Relaxed structures from a DFT study of interstitial Al in GeAsSe (Pnna)

They can include metastable forms and reference structures, such as a clean host or a free molecule. Learned potentials proposed many of the starting structures, and made any amorphous part.

A periodic cell (AlAs16Ge16Se16, charge +3), relaxed in r2SCAN+rVV10:
49
Lattice="10.1717 0 0 0 10.1885 0 0 0 11.9088" pbc="T T T"
Al 8.042 9.543 0.578
Se 2.071 1.594 1.292
Se 0.038 8.65 1.325
Se 5.686 8.796 1.323
Se 7.393 1.554 1.388
As 3.089 5.941 1.43
As 4.726 4.131 1.514
As 9.863 4.246 1.564
As 8.051 5.885 1.615
Ge 1.232 0.009 2.813
Ge 3.493 2.561 2.949
Ge 4.199 7.542 2.933
Ge 6.336 0.132 3.075
Ge 8.921 2.578 3.112
Ge 1.376 5.192 3.112
Ge 6.358 4.963 3.153
Ge 8.977 7.551 3.194
As 2.939 9.175 4.291
As 4.505 0.915 4.474
As 9.861 0.838 4.55
Se 7.263 3.349 4.622
Se 2.199 3.605 4.643
Se 5.542 6.63 4.632
Se 0.503 6.786 4.637
As 8.01 9.339 4.618
Se 8.009 6.723 7.244
Se 4.736 3.516 7.292
Se 9.79 3.509 7.278
Se 2.941 6.711 7.258
As 0.531 9.358 7.44
As 2.231 0.977 7.534
As 7.205 0.965 7.467
As 5.439 9.396 7.488
Ge 3.799 5.104 8.753
Ge 8.902 5.124 8.753
Ge 6.441 7.602 8.784
Ge 8.982 0.109 8.918
Ge 1.068 2.614 8.941
Ge 1.542 7.674 8.929
Ge 6.153 2.606 8.98
Ge 3.823 0.056 9.171
As 0.406 6.006 10.331
Se 8.203 8.488 10.332
As 2.128 4.28 10.388
As 7.231 4.312 10.39
As 5.46 6.008 10.351
Se 9.773 1.599 10.568
Se 2.904 8.635 10.629
Se 4.794 1.604 10.662

A periodic cell (AlAs16Ge16Se16, charge +3), relaxed in r2SCAN+rVV10:
49
Lattice="10.1717 0 0 0 10.1885 0 0 0 11.9088" pbc="T T T"
Se 7.231 1.548 1.377
Se 2.087 1.563 1.399
Se 0.352 8.544 1.364
Se 5.466 8.507 1.369
As 4.582 4.16 1.538
As 8.092 5.902 1.528
As 9.841 4.171 1.613
As 2.884 5.927 1.611
Ge 8.809 2.403 2.921
Ge 1.252 10.114 2.872
Ge 6.327 10.126 2.866
Ge 3.529 2.505 3.04
Ge 6.291 5.118 2.993
Ge 3.997 7.61 3.001
Ge 9.096 7.597 3.01
Ge 1.264 5.071 3.271
Se 7.062 3.344 4.449
As 4.644 0.826 4.451
As 9.748 0.799 4.498
As 2.92 9.245 4.47
As 7.984 9.243 4.464
Se 5.488 6.592 4.65
Se 0.274 6.64 4.726
Se 2.208 3.505 4.753
Al 7.145 4.532 6.513
Se 5.011 3.561 7.326
Se 9.537 3.729 7.311
Se 2.95 6.691 7.283
Se 7.852 6.669 7.412
As 2.006 0.879 7.471
As 0.346 9.236 7.503
As 5.401 9.357 7.542
As 7.199 0.857 7.612
Ge 3.818 5.123 8.792
Ge 0.867 2.494 8.924
Ge 1.56 7.672 8.963
Ge 3.711 0.106 9.12
Ge 8.881 5.203 9.079
Ge 6.326 7.719 9.124
Ge 8.881 10.101 9.147
Ge 6.252 2.495 9.21
As 2.088 4.144 10.279
As 0.512 6.033 10.467
As 5.323 5.989 10.528
Se 9.672 1.605 10.617
Se 4.535 1.736 10.635
As 7.155 4.319 10.623
Se 7.986 8.491 10.628
Se 2.891 8.697 10.636

A periodic cell (AlAs16Ge16Se16, charge +1), relaxed in r2SCAN+rVV10:
49
Lattice="10.1717 0 0 0 10.1885 0 0 0 11.9088" pbc="T T T"
Al 1.815 3.55 0.523
Se 2.564 1.283 1.31
Se 7.191 1.56 1.307
Se 0.443 8.525 1.372
Se 5.452 8.523 1.356
As 2.878 5.723 1.545
As 4.74 4.168 1.641
As 9.706 4.264 1.606
As 7.925 6.071 1.575
Ge 6.348 10.134 2.824
Ge 8.615 2.521 2.931
Ge 1.288 10.138 2.882
Ge 3.933 7.612 2.999
Ge 9.132 7.639 3.011
Ge 3.715 2.506 3.112
Ge 1.22 5.07 3.228
Ge 6.341 5.168 3.232
As 9.769 0.928 4.405
As 8.051 9.329 4.407
As 4.746 0.817 4.518
As 2.945 9.3 4.503
Se 2.082 3.351 4.615
Se 7.312 3.544 4.642
Se 0.285 6.629 4.729
Se 5.353 6.697 4.725
Se 4.779 3.515 7.218
Se 9.71 3.535 7.159
Se 2.929 6.748 7.197
Se 7.931 6.755 7.276
As 2.163 0.884 7.458
As 0.387 9.342 7.479
As 5.51 9.357 7.543
As 7.266 0.914 7.555
Ge 3.95 5.195 8.631
Ge 8.861 5.132 8.691
Ge 0.966 2.551 8.765
Ge 6.156 2.599 8.949
Ge 1.526 7.696 8.884
Ge 6.599 7.715 9.004
Ge 8.928 0.013 9.146
Ge 3.814 0.06 9.118
As 2.08 4.296 10.036
As 0.371 6.027 10.261
As 7.227 4.301 10.362
As 5.467 6.018 10.373
Se 4.702 1.68 10.597
Se 9.811 1.72 10.565
Se 2.906 8.631 10.583
Se 8.056 8.626 10.663

A periodic cell (AlAs32Ge32Se32, charge +1), relaxed in r2SCAN+rVV10:
97
Lattice="10.1717 10.1885 0 10.1717 -10.1885 0 10.1717 0 -11.9088" pbc="T T T"
Al 22.052 -6.601 -11.441
Se 27.615 1.585 -10.669
Se 15.71 -1.685 -10.576
Se 25.653 -1.586 -10.589
Se 12.684 1.367 -10.634
Se 17.466 1.514 -10.571
Se 22.519 1.628 -10.566
Se 20.711 8.617 -10.644
As 23.22 -4.622 -10.479
Se 20.855 -1.612 -10.501
As 14.874 -5.932 -10.395
As 13.108 -4.209 -10.396
As 18.235 -4.136 -10.379
As 19.928 4.209 -10.36
As 18.182 5.961 -10.365
As 15.001 4.133 -10.271
As 19.928 -5.955 -10.181
Ge 26.643 -0.007 -9.183
Ge 16.608 -0.086 -9.073
Ge 11.416 -0.037 -9.091
Ge 18.785 -7.714 -8.955
Ge 21.707 0.042 -9.011
Ge 19.282 7.657 -8.984
Ge 14.213 -2.581 -8.94
Ge 19.406 -2.545 -8.876
Ge 24.219 -2.548 -8.861
Ge 18.834 2.55 -8.916
Ge 23.953 2.614 -8.945
Ge 16.541 -5.051 -8.793
Ge 13.94 2.497 -8.814
Ge 21.607 5.113 -8.783
Ge 16.548 5.204 -8.671
Ge 21.686 -5.121 -8.636
As 7.981 -0.883 -7.568
As 13.104 -0.922 -7.51
As 9.747 0.865 -7.517
As 19.968 0.912 -7.479
As 25.12 1.015 -7.525
As 18.282 -0.887 -7.45
As 23.402 -0.699 -7.386
As 14.935 0.755 -7.444
Se 17.476 -6.63 -7.305
Se 10.534 -3.455 -7.313
Se 15.62 -3.51 -7.255
Se 12.35 3.335 -7.26
Se 17.419 3.521 -7.261
Se 22.547 3.57 -7.274
Se 20.747 -3.538 -7.164
Se 15.718 6.847 -7.216
Se 19.827 3.475 -4.77
Se 14.899 -6.718 -4.718
Se 7.906 -3.517 -4.712
Se 13.039 -3.524 -4.701
Se 18.122 -3.519 -4.609
Se 9.79 3.48 -4.634
Se 14.88 3.461 -4.622
Se 13.086 6.669 -4.641
As 22.435 0.803 -4.511
As 5.455 -0.877 -4.424
As 10.559 -0.863 -4.434
As 15.624 -0.906 -4.364
As 20.689 -0.942 -4.41
As 17.365 0.84 -4.375
As 7.22 0.851 -4.43
As 12.317 0.869 -4.391
Ge 14.094 -5.059 -3.269
Ge 11.069 -7.731 -3.178
Ge 8.801 -5.111 -3.246
Ge 13.968 5.068 -3.151
Ge 8.889 5.077 -3.143
Ge 6.548 -2.557 -3.006
Ge 11.653 -2.534 -3.021
Ge 6.137 2.542 -3.02
Ge 11.205 2.533 -2.962
Ge 11.662 7.613 -2.981
Ge 16.733 -2.557 -2.929
Ge 16.277 2.519 -2.938
Ge 19.039 -0.054 -2.787
Ge 3.768 0.015 -2.847
Ge 8.894 -0.007 -2.816
Ge 13.963 -0.012 -2.766
As 12.169 -5.969 -1.924
As 10.478 -4.21 -1.663
As 17.382 4.23 -1.555
As 15.631 5.97 -1.564
As 15.63 -4.254 -1.521
As 7.215 4.188 -1.548
As 12.299 4.208 -1.537
As 10.558 5.958 -1.546
Se 9.76 -8.548 -1.365
Se 8.01 -1.636 -1.356
Se 4.692 1.62 -1.366
Se 2.887 -1.565 -1.334
Se 13.045 -1.64 -1.318
Se 18.135 -1.598 -1.261
Se 9.791 1.569 -1.303
Se 14.859 1.58 -1.269

A periodic cell (AlAs32Ge32Se32, charge +1), relaxed in r2SCAN+rVV10:
97
Lattice="10.1717 10.1885 0 10.1717 -10.1885 0 10.1717 0 -11.9088" pbc="T T T"
Se 15.644 -1.603 -10.631
Se 20.717 -1.641 -10.578
Se 25.821 -1.617 -10.601
Se 17.492 1.566 -10.609
Se 22.378 1.653 -10.567
Se 12.32 1.619 -10.55
Se 27.775 1.572 -10.541
Se 20.705 8.592 -10.542
As 14.888 -5.92 -10.416
As 13.098 -4.224 -10.393
As 23.304 -4.223 -10.35
As 19.989 -5.974 -10.276
As 18.244 -4.233 -10.324
As 14.869 4.208 -10.34
As 19.925 4.226 -10.348
As 18.203 5.981 -10.32
Ge 21.596 -0.075 -9.063
Ge 11.428 0.016 -9.068
Ge 16.543 -0.013 -9.131
Ge 26.775 -0.026 -9.13
Ge 14.202 -2.539 -8.977
Ge 24.043 2.571 -8.977
Ge 19.293 -2.558 -8.875
Ge 24.418 -2.562 -8.927
Ge 18.848 2.546 -8.916
Ge 13.763 2.558 -8.902
Ge 19.311 7.627 -8.868
Ge 18.893 -7.629 -8.83
Ge 16.526 -5.073 -8.756
Ge 21.62 5.088 -8.772
Ge 21.658 -5.057 -8.7
Ge 16.532 5.082 -8.735
As 25.087 0.879 -7.562
As 8.031 -0.885 -7.454
As 13.134 -0.867 -7.516
As 18.188 -0.86 -7.484
As 23.34 -0.865 -7.509
As 14.883 0.872 -7.518
As 19.951 0.871 -7.488
As 9.778 0.86 -7.426
Se 22.541 3.427 -7.355
Se 17.362 -6.688 -7.26
Se 15.597 -3.476 -7.287
Se 10.563 -3.549 -7.228
Se 20.747 -3.454 -7.216
Se 17.425 3.48 -7.25
Se 12.408 3.55 -7.211
Se 15.635 6.677 -7.242
As 12.017 0.644 -4.989
Se 9.5 3.476 -4.737
Se 13.139 6.616 -4.661
Se 14.889 -6.745 -4.588
Se 7.895 -3.646 -4.621
Se 13.084 -3.562 -4.629
Se 18.032 -3.46 -4.618
As 10.351 -1.136 -4.567
Se 19.966 3.425 -4.62
As 20.731 -0.92 -4.396
As 15.634 -0.827 -4.42
As 22.485 0.822 -4.385
Se 14.829 3.214 -4.398
As 5.502 -0.893 -4.326
As 7.227 0.879 -4.314
As 17.386 0.914 -4.242
Ge 11.233 2.515 -3.456
Ge 13.724 0.272 -3.256
Ge 8.79 5.112 -3.177
Ge 8.861 -5.194 -3.122
Ge 13.954 -5.151 -3.119
Ge 11.584 -2.613 -3.056
Ge 14.015 5.047 -3.129
Ge 11.214 -7.697 -2.952
Ge 11.685 7.573 -3.019
Ge 6.579 -2.604 -2.934
Ge 16.647 -2.507 -2.911
Ge 6.101 2.53 -2.874
Ge 8.947 -0.123 -2.838
Ge 3.795 -0.033 -2.752
Ge 19.087 -0.071 -2.746
Ge 16.252 2.401 -2.639
As 12.229 4.086 -1.759
As 10.543 -4.257 -1.558
As 10.558 5.883 -1.621
As 12.283 -6.008 -1.52
As 15.587 -4.233 -1.501
Se 13.124 -1.576 -1.475
Se 10.283 1.38 -1.481
As 7.191 4.253 -1.496
As 15.639 5.93 -1.49
As 7.236 -5.989 -1.436
Se 9.832 -8.657 -1.269
Se 2.875 -1.66 -1.311
Se 8.052 -1.659 -1.3
Se 18.163 -1.663 -1.27
Se 4.671 1.563 -1.237
Al 12.904 0.838 -0.98
Se 15.182 1.531 -0.668

A periodic cell (AlAs16Ge16Se16, charge +1), relaxed in r2SCAN+rVV10:
49
Lattice="10.1717 0 0 0 10.1885 0 0 0 11.9088" pbc="T T T"
Al 0.824 6.534 0.557
Se 5.439 8.6 1.254
Se 0.012 8.74 1.31
Se 2.027 1.553 1.445
Se 7.091 1.696 1.452
As 9.891 4.455 1.476
As 4.799 3.921 1.605
As 3.016 5.802 1.641
As 7.935 5.897 1.611
Ge 6.263 10.175 2.839
Ge 4.077 7.595 2.898
Ge 1.184 10.129 2.963
Ge 3.515 2.425 3.078
Ge 8.794 2.511 3.05
Ge 8.936 7.559 3.093
Ge 6.374 4.9 3.231
Ge 1.278 5.047 3.254
As 2.897 9.127 4.423
As 4.592 0.75 4.492
As 7.846 9.217 4.483
As 9.643 0.713 4.577
Se 5.417 6.585 4.585
Se 0.392 6.756 4.641
Se 7.348 3.444 4.784
Se 2.23 3.509 4.773
Se 3.05 6.673 7.171
Se 4.879 3.515 7.259
Se 9.846 3.544 7.289
Se 7.983 6.663 7.276
As 0.445 9.372 7.381
As 2.204 0.933 7.452
As 5.544 9.341 7.509
As 7.29 0.909 7.563
Ge 3.912 5.092 8.699
Ge 1.635 7.732 8.741
Ge 8.825 5.064 8.762
Ge 1.084 2.537 8.928
Ge 6.184 2.561 9.011
Ge 6.607 7.665 8.95
Ge 3.854 0.057 9.078
Ge 8.988 10.181 9.096
As 0.58 5.986 10.06
As 2.244 4.203 10.304
As 5.479 6.009 10.367
As 7.227 4.274 10.463
Se 2.949 8.604 10.528
Se 9.852 1.601 10.605
Se 4.66 1.659 10.616
Se 8.084 8.576 10.578

A periodic cell (AlAs32Ge32Se32, charge +1), relaxed in r2SCAN+rVV10:
97
Lattice="10.1717 10.1885 0 10.1717 -10.1885 0 10.1717 0 -11.9088" pbc="T T T"
Al 21.141 -3.683 -11.407
Se 25.764 -1.655 -10.643
Se 15.597 -1.584 -10.591
Se 20.383 -1.446 -10.638
Se 22.535 1.497 -10.64
Se 27.703 1.505 -10.565
Se 17.371 1.612 -10.58
As 19.997 -5.704 -10.454
Se 12.197 1.549 -10.49
Se 20.686 8.508 -10.543
As 14.864 -6.017 -10.359
As 13.125 -4.258 -10.368
As 14.802 4.095 -10.372
As 19.949 4.168 -10.379
As 18.176 5.887 -10.392
As 18.075 -4.215 -10.271
As 23.273 -4.29 -10.161
Ge 26.737 -0.069 -9.147
Ge 16.46 0.017 -9.089
Ge 21.648 -0.028 -9.094
Ge 11.329 -0.085 -8.989
Ge 23.936 2.484 -8.97
Ge 14.214 -2.588 -8.922
Ge 24.41 -2.526 -8.926
Ge 13.649 2.491 -8.877
Ge 18.836 2.537 -8.938
Ge 19.255 7.526 -8.915
Ge 18.968 -7.7 -8.839
Ge 19.113 -2.558 -8.805
Ge 16.5 5.01 -8.792
Ge 21.618 5.05 -8.773
Ge 16.495 -5.24 -8.672
Ge 21.528 -5.155 -8.621
As 7.919 -1.066 -7.484
As 13.1 -0.934 -7.477
As 23.294 -0.904 -7.485
As 14.799 0.85 -7.47
As 25.066 0.843 -7.548
As 19.962 0.874 -7.528
As 18.129 -0.801 -7.438
Se 15.643 -3.541 -7.265
Se 20.705 -3.401 -7.255
As 9.64 0.657 -7.35
Se 22.519 3.432 -7.308
Se 17.434 3.478 -7.258
Se 15.552 6.573 -7.286
Se 17.297 -6.885 -7.209
Se 10.502 -3.609 -7.246
Se 12.305 3.456 -7.148
Se 13.214 -3.517 -4.778
Se 14.92 -6.729 -4.701
Se 7.938 -3.557 -4.652
Se 9.743 3.492 -4.66
Se 18.14 -3.493 -4.601
As 10.584 -0.812 -4.57
Se 14.904 3.498 -4.598
Se 19.982 3.515 -4.635
Se 13.035 6.66 -4.615
As 12.336 0.938 -4.463
As 5.431 -0.901 -4.391
As 15.663 -0.865 -4.375
As 20.675 -0.895 -4.351
As 7.188 0.83 -4.427
As 22.443 0.826 -4.416
As 17.391 0.892 -4.352
Ge 8.766 -5.162 -3.165
Ge 14.052 -5.108 -3.245
Ge 11.781 -2.462 -3.217
Ge 8.873 5.081 -3.143
Ge 13.955 5.082 -3.124
Ge 11.204 -7.689 -2.98
Ge 6.54 -2.568 -2.983
Ge 6.118 2.519 -2.994
Ge 11.191 2.56 -3.015
Ge 16.745 -2.535 -2.927
Ge 8.919 -0.033 -2.883
Ge 16.287 2.544 -2.91
Ge 11.63 7.625 -2.947
Ge 3.766 -0.017 -2.79
Ge 13.976 0.054 -2.82
Ge 19.038 0.011 -2.733
As 10.726 -4.217 -1.895
As 12.393 -6.005 -1.642
As 15.633 -4.247 -1.557
As 7.205 4.191 -1.551
As 12.271 4.204 -1.539
As 17.356 4.236 -1.458
As 10.53 5.954 -1.529
As 15.609 5.994 -1.518
Se 8.015 -1.622 -1.376
Se 13.078 -1.619 -1.397
Se 9.797 1.549 -1.364
Se 9.791 -8.558 -1.276
Se 2.858 -1.588 -1.284
Se 4.645 1.622 -1.334
Se 14.854 1.593 -1.261
Se 18.129 -1.573 -1.245

A periodic cell (AlAs16Ge16Se16, charge -1), relaxed in r2SCAN+rVV10:
49
Lattice="10.1717 0 0 0 10.1885 0 0 0 11.9088" pbc="T T T"
Al 1.351 3.561 0.313
Se 7.24 1.581 1.33
As 2.67 5.507 1.274
Se 5.345 8.62 1.344
Se 2.418 1.554 1.41
Se 0.405 8.743 1.378
As 7.991 6.089 1.54
As 4.724 4.237 1.567
As 9.617 4.309 1.853
Ge 6.283 10.18 2.812
Ge 1.254 0.105 2.973
Ge 3.743 7.671 2.978
Ge 9.136 7.749 2.981
Ge 8.492 2.56 3.071
Ge 3.732 2.651 3.123
Ge 6.254 5.338 3.173
Ge 1.273 5.159 3.256
As 7.973 9.351 4.43
As 4.767 0.968 4.518
As 9.678 0.979 4.506
As 2.962 9.481 4.541
Se 7.12 3.671 4.632
Se 2.188 3.539 4.708
Se 0.371 6.806 4.671
Se 5.411 6.919 4.685
Se 2.908 6.736 7.109
Se 4.826 3.435 7.184
Se 9.717 3.39 7.242
Se 7.96 6.598 7.224
As 0.368 9.252 7.394
As 2.146 0.823 7.474
As 7.248 0.765 7.456
As 5.485 9.248 7.515
Ge 4.023 5.199 8.506
Ge 8.886 5.037 8.719
Ge 1.498 7.647 8.819
Ge 1.067 2.511 8.859
Ge 6.191 2.476 8.902
Ge 6.666 7.644 8.941
Ge 9.005 0.124 9.134
Ge 3.819 10.161 9.091
As 2.259 4.309 9.942
As 0.442 5.932 10.228
As 5.505 5.962 10.278
As 7.229 4.214 10.353
Se 2.89 8.544 10.541
Se 8.151 8.538 10.525
Se 4.717 1.586 10.576
Se 10.077 2.127 10.899

A periodic cell (AlAs32Ge32Se32, charge -1), relaxed in r2SCAN+rVV10:
97
Lattice="10.1717 10.1885 0 10.1717 -10.1885 0 10.1717 0 -11.9088" pbc="T T T"
Al 21.804 -6.721 -11.569
As 23.093 -4.756 -10.591
Se 25.628 -1.562 -10.584
Se 17.463 1.522 -10.56
Se 27.601 1.617 -10.611
Se 20.681 8.669 -10.62
Se 15.655 -1.618 -10.53
Se 20.8 -1.535 -10.491
Se 12.681 1.405 -10.506
Se 22.527 1.671 -10.537
As 14.863 -5.9 -10.356
As 13.096 -4.174 -10.361
As 19.897 4.246 -10.362
As 18.154 6.007 -10.389
As 18.228 -4.124 -10.291
As 14.94 4.121 -10.288
As 19.872 -5.908 -10.04
Ge 26.608 0.008 -9.162
Ge 11.397 -0.011 -9.037
Ge 16.576 -0.032 -9.026
Ge 21.691 0.084 -8.988
Ge 19.244 7.687 -8.979
Ge 18.731 -7.675 -8.86
Ge 24.136 -2.558 -8.889
Ge 14.176 -2.531 -8.892
Ge 18.807 2.594 -8.905
Ge 23.946 2.649 -8.898
Ge 19.392 -2.484 -8.832
Ge 21.576 5.139 -8.775
Ge 16.515 -5.027 -8.732
Ge 13.921 2.534 -8.745
Ge 16.49 5.244 -8.712
Ge 21.69 -5.078 -8.608
As 7.94 -0.88 -7.54
As 9.708 0.873 -7.468
As 19.958 0.975 -7.459
As 25.095 1.025 -7.495
As 13.081 -0.882 -7.441
As 18.268 -0.818 -7.409
As 23.377 -0.683 -7.363
As 14.919 0.799 -7.369
Se 10.488 -3.44 -7.304
Se 17.373 3.572 -7.277
Se 17.4 -6.609 -7.219
Se 15.595 -3.465 -7.221
Se 20.812 -3.434 -7.161
Se 12.346 3.411 -7.189
Se 22.519 3.612 -7.248
Se 15.687 6.882 -7.242
Se 14.982 -6.674 -4.763
Se 13.075 -3.42 -4.779
Se 7.954 -3.548 -4.668
Se 18.14 -3.543 -4.644
Se 19.836 3.392 -4.647
Se 9.793 3.468 -4.621
Se 14.871 3.472 -4.629
Se 13.1 6.664 -4.629
As 20.677 -0.987 -4.513
As 17.331 0.772 -4.502
As 22.41 0.8 -4.495
As 5.469 -0.906 -4.413
As 10.549 -0.858 -4.421
As 15.608 -0.944 -4.387
As 7.217 0.838 -4.397
As 12.319 0.865 -4.377
Ge 14.162 -4.969 -3.365
Ge 8.857 -5.138 -3.179
Ge 8.884 5.082 -3.149
Ge 13.978 5.066 -3.144
Ge 11.156 -7.735 -3.038
Ge 6.566 -2.582 -2.992
Ge 11.679 -2.539 -3.048
Ge 11.218 2.534 -2.951
Ge 16.327 2.477 -3.021
Ge 6.126 2.554 -3.018
Ge 11.622 7.636 -3.031
Ge 16.825 -2.499 -2.928
Ge 3.751 -0.005 -2.871
Ge 19.151 0.201 -2.862
Ge 8.895 -0.015 -2.788
Ge 13.995 -0.022 -2.782
As 12.394 -5.916 -1.983
As 10.609 -4.26 -1.675
As 15.667 -4.213 -1.58
As 7.21 4.202 -1.555
As 15.651 5.94 -1.554
As 10.555 5.977 -1.564
As 12.3 4.224 -1.535
As 17.39 4.187 -1.548
Se 2.841 -1.564 -1.35
Se 18.263 -1.501 -1.375
Se 4.667 1.607 -1.388
Se 7.995 -1.634 -1.325
Se 13.057 -1.637 -1.334
Se 9.811 1.563 -1.286
Se 14.905 1.576 -1.307
Se 10.111 -8.1 -0.937

A periodic cell (AlAs16Ge16Se16, charge -1), relaxed in r2SCAN+rVV10:
49
Lattice="10.1717 0 0 0 10.1885 0 0 0 11.9088" pbc="T T T"
As 9.396 4.612 0.724
As 3.241 5.941 1.095
Se 5.263 8.915 1.219
As 7.704 6.29 1.272
Se 0.24 8.847 1.295
Se 7.428 1.578 1.562
As 4.728 3.99 1.592
Se 2.036 1.643 1.754
Ge 1.115 5.325 2.107
Ge 3.972 7.639 2.759
Ge 9.026 7.638 2.802
Ge 6.337 10.152 2.912
Ge 6.403 5.106 2.982
Ge 1.087 10.075 3.141
Al 0.875 3.267 3.17
Ge 8.77 2.433 3.32
Ge 3.697 2.57 3.353
Se 0.428 6.469 4.128
Se 5.376 6.676 4.426
As 7.858 8.986 4.458
As 2.926 9.114 4.457
As 4.681 0.723 4.581
Se 7.277 3.702 4.688
As 9.518 0.576 4.799
Se 2.286 3.449 5.057
Se 3.06 6.693 7.211
Se 9.858 3.489 7.342
Se 8.05 6.569 7.285
Se 4.742 3.46 7.374
As 0.546 9.361 7.398
As 2.284 0.913 7.524
As 5.548 9.281 7.536
As 7.269 0.883 7.557
Ge 3.827 5.132 8.786
Ge 1.458 7.556 8.823
Ge 8.914 5.032 8.87
Ge 6.672 7.61 8.922
Ge 1.14 2.533 8.98
Ge 6.139 2.498 9.029
Ge 9.034 10.157 9.036
Ge 3.848 10.114 9.158
As 7.189 4.199 10.441
As 2.157 4.254 10.412
As 5.512 6 10.37
As 0.346 5.935 10.516
Se 8.126 8.569 10.549
Se 9.885 1.537 10.599
Se 2.895 8.505 10.559
Se 4.748 1.507 10.68

A periodic cell (AlAs32Ge32Se32, charge -2, atomic moments summing to 0.6 μB), relaxed in r2SCAN+rVV10:
97
Lattice="10.1717 10.1885 0 10.1717 -10.1885 0 10.1717 0 -11.9088" pbc="T T T"
Al 16.159 -3.361 -11.678
Se 15.007 -1.379 -10.785
As 15.08 -5.427 -10.633
Se 17.41 1.469 -10.557
Se 22.683 1.513 -10.583
Se 12.332 1.672 -10.567
Se 20.704 8.694 -10.608
Se 20.739 -1.662 -10.509
Se 25.799 -1.663 -10.541
Se 27.52 1.549 -10.488
As 19.96 4.145 -10.41
As 14.921 4.174 -10.355
As 18.256 5.939 -10.396
As 23.171 6.001 -10.38
As 23.301 -4.309 -10.328
As 19.905 -6.032 -10.229
As 18.26 -4.217 -10.049
Ge 16.612 -0.244 -9.071
Ge 21.729 -0.02 -9.113
Ge 11.39 0.095 -9.077
Ge 26.636 -0.076 -8.986
Ge 18.862 2.473 -8.982
Ge 19.362 7.608 -8.961
Ge 24.388 -2.644 -8.888
Ge 13.951 -2.495 -8.92
Ge 13.855 2.503 -8.919
Ge 24.203 2.564 -8.936
Ge 18.695 -7.642 -8.809
Ge 21.646 4.924 -8.779
Ge 16.597 5.074 -8.77
Ge 21.654 -5.182 -8.688
Ge 16.44 -5.02 -8.651
Ge 19.409 -2.506 -8.734
As 8.055 -0.959 -7.486
As 23.248 -1.023 -7.463
As 13.047 -0.774 -7.451
As 14.944 0.827 -7.521
As 9.702 0.876 -7.45
As 20.104 0.948 -7.517
As 24.952 0.705 -7.373
Se 10.612 -3.581 -7.343
Se 15.57 -3.266 -7.325
As 18.385 -0.783 -7.317
Se 22.503 3.357 -7.28
Se 17.515 3.493 -7.287
Se 17.224 -6.703 -7.174
Se 20.794 -3.603 -7.152
Se 12.454 3.435 -7.225
Se 15.679 6.621 -7.242
As 7.215 1.089 -4.776
Se 14.807 -6.647 -4.706
Se 18.133 -3.496 -4.665
Se 14.868 3.417 -4.663
Se 9.814 3.516 -4.652
Se 19.998 3.499 -4.656
Se 12.958 6.484 -4.745
Se 13.033 -3.504 -4.625
Se 8.283 -3.394 -4.648
As 10.704 -0.851 -4.566
As 5.621 -0.814 -4.589
As 20.717 -0.896 -4.473
As 22.455 0.861 -4.508
As 15.634 -0.847 -4.386
As 12.356 0.942 -4.393
As 17.405 0.873 -4.403
Ge 8.955 -5.078 -3.162
Ge 13.964 -5.085 -3.162
Ge 8.775 -0.08 -3.232
Ge 13.86 4.971 -3.179
Ge 8.887 5.106 -3.175
Ge 6.157 2.583 -3.144
Ge 11.658 7.589 -3.095
Ge 11.243 -7.664 -3.013
Ge 11.621 -2.514 -2.977
Ge 16.733 -2.536 -2.989
Ge 7.139 -2.016 -3.005
Ge 3.891 -0.013 -3.016
Ge 16.314 2.558 -2.976
Ge 11.107 2.469 -2.926
Ge 13.977 0.037 -2.77
Ge 19.086 -0.017 -2.823
As 15.737 6.137 -2.134
As 12.336 -6.002 -1.561
As 15.647 -4.22 -1.574
As 7.202 4.201 -1.612
As 17.349 4.339 -1.64
As 10.544 5.994 -1.576
As 10.604 -4.251 -1.521
Se 2.975 -1.616 -1.526
Se 9.587 1.35 -1.477
Se 4.814 1.532 -1.471
As 12.216 4.172 -1.5
Se 9.829 -8.615 -1.334
Se 13.052 -1.567 -1.308
Se 18.151 -1.585 -1.323
Se 14.916 1.622 -1.282
Se 7.827 -2.136 -0.736

A periodic cell (AlAs16Ge16Se16, charge -2, atomic moments summing to 0.5 μB), relaxed in r2SCAN+rVV10:
49
Lattice="10.1717 0 0 0 10.1885 0 0 0 11.9088" pbc="T T T"
Al 3.405 0.574 0.795
Se 1.468 2.184 0.913
Se 0.328 8.567 1.286
Se 7.216 1.56 1.468
As 9.663 4.293 1.458
As 3.039 5.936 1.513
Se 5.437 8.687 1.498
As 4.805 4.251 1.577
As 7.935 6.108 1.65
Ge 1.409 0.125 2.561
Ge 3.806 2.263 2.719
Ge 8.737 2.586 2.983
Ge 1.317 4.97 2.996
Ge 9.212 7.638 3.036
Ge 3.962 7.628 3.101
Ge 6.444 10.168 3.082
Ge 6.367 5.133 3.235
As 9.969 0.926 4.343
Se 2.286 3.303 4.362
As 8.24 9.322 4.516
As 2.932 9.354 4.507
Se 0.497 6.556 4.586
As 4.769 0.861 4.652
Se 7.372 3.559 4.69
Se 5.386 6.666 4.738
Se 9.934 3.446 7.215
Se 4.7 3.505 7.181
Se 8 6.614 7.198
As 7.156 0.78 7.346
Se 2.927 6.691 7.293
As 2.174 0.837 7.53
As 0.432 9.228 7.452
As 5.396 9.204 7.511
Ge 3.795 5.041 8.746
Ge 8.935 5.023 8.67
Ge 6.137 2.502 8.801
Ge 6.589 7.555 8.89
Ge 8.847 10.159 8.943
Ge 1.047 2.479 8.983
Ge 1.512 7.63 9.002
Ge 3.795 10.151 9.182
As 7.265 4.145 10.242
As 0.336 5.913 10.321
As 5.518 5.88 10.312
As 2.11 4.203 10.41
Se 9.696 1.501 10.536
Se 8.034 8.545 10.494
Se 4.749 1.549 10.665
Se 2.761 8.845 10.855
